Relaxed structures: In2AlAsSb2

In In2AlAsSb2, every As atom was replaced by N or P. Each began in the structure of In2AlAsSb2, and the atoms and the lattice relaxed within its symmetry.

In2AlPSb2 (P3m1), held on the lattice of In2AlAsSb2, relaxed in PBEsol (VASP):
{"group": "P3m1", "cell": {"a": 4.428, "c": 10.813}, "sites": [["Al", "1a", 0, 0, 0.9814], ["In", "1b", "1/3", "2/3", 0.3263], ["In", "1c", "2/3", "1/3", 0.6905], ["P", "1a", 0, 0, 0.7611], ["Sb", "1b", "1/3", "2/3", 0.0636], ["Sb", "1c", "2/3", "1/3", 0.4271]]}
